Relaxed structures: Mn4NiAuN2

In Mn4NiAuN2, one Ni atom in 4 was replaced by Co or Pd. All runs used one cell of 32 atoms, in which the atoms and the lattice relaxed.

Mn4NiAuN2 (P-6m2), spin-polarized, relaxed in r2SCAN:
{"group": "P-6m2", "cell": {"a": 2.857, "c": 12.86}, "sites": [["Au", "1d", "1/3", "2/3", 0.5], ["Mn", "2g", 0, 0, 0.3274], ["Mn", "2h", "1/3", "2/3", 0.148], ["N", "2i", "2/3", "1/3", 0.2407], ["Ni", "1a", 0, 0, 0]]}

Co substituting for Ni in Mn4NiAuN2 (P-6m2), 1 in 4, spin-polarized, relaxed in r2SCAN:
{"group": "P-6m2", "cell": {"a": 5.711, "c": 12.871}, "sites": [["Au", "1f", "2/3", "1/3", 0.5], ["Au", "3k", 0.1667, 0.3334, 0.5], ["Co", "1a", 0, 0, 0], ["Mn", "2g", 0, 0, 0.3277], ["Mn", "2i", "2/3", "1/3", 0.1487], ["Mn", "6n", 0.0004, 0.5002, 0.3274], ["Mn", "6n", 0.1658, 0.3316, 0.1484], ["N", "2h", "1/3", "2/3", 0.2394], ["N", "6n", 0.3325, 0.1662, 0.2402], ["Ni", "3j", 0.5019, 0.0037, 0]]}

Co substituting for Ni in Mn4NiAuN2 (P-6m2), 1 in 4, spin-polarized, relaxed in PBEsol:
{"group": "P-6m2", "cell": {"a": 5.595, "c": 12.607}, "sites": [["Au", "1f", "2/3", "1/3", 0.5], ["Au", "3k", 0.1667, 0.3334, 0.5], ["Co", "1a", 0, 0, 0], ["Mn", "2g", 0, 0, 0.323], ["Mn", "2i", "2/3", "1/3", 0.1536], ["Mn", "6n", 0.0003, 0.5002, 0.3225], ["Mn", "6n", 0.1661, 0.3323, 0.1533], ["N", "2h", "1/3", "2/3", 0.239], ["N", "6n", 0.3328, 0.1664, 0.2395], ["Ni", "3j", 0.5015, 0.0031, 0]]}

Pd substituting for Ni in Mn4NiAuN2 (P-6m2), 1 in 4, spin-polarized, relaxed in r2SCAN:
{"group": "P-6m2", "cell": {"a": 5.767, "c": 12.965}, "sites": [["Au", "1f", "2/3", "1/3", 0.5], ["Au", "3k", 0.1661, 0.3322, 0.5], ["Mn", "2g", 0, 0, 0.3279], ["Mn", "2i", "2/3", "1/3", 0.1431], ["Mn", "6n", 0.1705, 0.341, 0.1525], ["Mn", "6n", 0.5015, 0.003, 0.3301], ["N", "2h", "1/3", "2/3", 0.2433], ["N", "6n", 0.3328, 0.1664, 0.2402], ["Ni", "3j", 0.0234, 0.5117, 0], ["Pd", "1a", 0, 0, 0]]}

Pd substituting for Ni in Mn4NiAuN2 (P-6m2), 1 in 4, spin-polarized, relaxed in PBEsol:
{"group": "P-6m2", "cell": {"a": 5.619, "c": 12.648}, "sites": [["Au", "1f", "2/3", "1/3", 0.5], ["Au", "3k", 0.1664, 0.3329, 0.5], ["Mn", "2g", 0, 0, 0.3224], ["Mn", "2i", "2/3", "1/3", 0.1513], ["Mn", "6n", 0.1697, 0.3394, 0.158], ["Mn", "6n", 0.5015, 0.003, 0.3241], ["N", "2h", "1/3", "2/3", 0.2444], ["N", "6n", 0.3347, 0.1673, 0.2405], ["Ni", "3j", 0.011, 0.5055, 0], ["Pd", "1a", 0, 0, 0]]}
